Relaxed structures: Pt4Pd3Al

In Pt4Pd3Al, a fraction x of the Pt atoms was replaced by Ni. Every composition used one cell of 16 atoms with 8 of these sites, and the atoms and the lattice relaxed.

Pt4Pd3Al (Fmmm), relaxed in r2SCAN:
{"group": "Fmmm", "cell": {"a": 5.506, "b": 5.531, "c": 15.6}, "sites": [["Al", "4b", 0, 0, 0.5], ["Pd", "4a", 0, 0, 0], ["Pd", "8i", 0, 0, 0.2476], ["Pt", "16j", 0.25, 0.25, 0.1206]]}

Pt4Pd3Al (Fmmm), relaxed in PBEsol:
{"group": "Fmmm", "cell": {"a": 5.476, "b": 5.508, "c": 15.479}, "sites": [["Al", "4b", 0, 0, 0.5], ["Pd", "4a", 0, 0, 0], ["Pd", "8i", 0, 0, 0.2477], ["Pt", "16j", 0.25, 0.25, 0.1213]]}

Ni3Pt5Pd6Al2 (C2), spin-polarized, relaxed in PBEsol:
{"group": "C2", "cell": {"a": 5.353, "b": 15.397, "c": 5.365, "beta": 90.99}, "sites": [["Al", "4c", 0.2495, 0.249, 0.7495], ["Ni", "2a", 0, 0.1263, 0], ["Ni", "2a", 0, 0.8739, 0], ["Ni", "2b", 0, 0.6267, 0.5], ["Pd", "4c", 0.2418, 0.748, 0.7589], ["Pd", "4c", 0.2481, 0.0042, 0.2493], ["Pd", "4c", 0.2482, 0.9996, 0.7511], ["Pt", "2a", 0, 0.373, 0], ["Pt", "2a", 0, 0.6268, 0], ["Pt", "2b", 0, 0.1297, 0.5], ["Pt", "2b", 0, 0.3694, 0.5], ["Pt", "2b", 0, 0.8726, 0.5]]}

Ni5Pt3Pd6Al2 (C2), spin-polarized, relaxed in PBEsol:
{"group": "C2", "cell": {"a": 5.271, "b": 15.219, "c": 5.285, "beta": 91.06}, "sites": [["Al", "4c", 0.2419, 0.7499, 0.2589], ["Ni", "2a", 0, 0.1235, 0], ["Ni", "2a", 0, 0.3779, 0], ["Ni", "2a", 0, 0.8738, 0], ["Ni", "2b", 0, 0.3735, 0.5], ["Ni", "2b", 0, 0.6272, 0.5], ["Pd", "4c", 0.2297, 0.2537, 0.2284], ["Pd", "4c", 0.2483, 0.4954, 0.2479], ["Pd", "4c", 0.2485, 0.4998, 0.7498], ["Pt", "2a", 0, 0.6283, 0], ["Pt", "2b", 0, 0.1287, 0.5], ["Pt", "2b", 0, 0.8694, 0.5]]}

Ni4Pd3Al (Fmmm), spin-polarized, relaxed in r2SCAN:
{"group": "Fmmm", "cell": {"a": 5.245, "b": 5.252, "c": 14.59}, "sites": [["Al", "4b", 0, 0, 0.5], ["Ni", "16j", 0.25, 0.25, 0.1236], ["Pd", "4a", 0, 0, 0], ["Pd", "8i", 0, 0, 0.2469]]}

Ni4Pd3Al (Fmmm), spin-polarized, relaxed in PBEsol:
{"group": "Fmmm", "cell": {"a": 5.203, "b": 5.217, "c": 14.543}, "sites": [["Al", "4b", 0, 0, 0.5], ["Ni", "16j", 0.25, 0.25, 0.1237], ["Pd", "4a", 0, 0, 0], ["Pd", "8i", 0, 0, 0.2481]]}
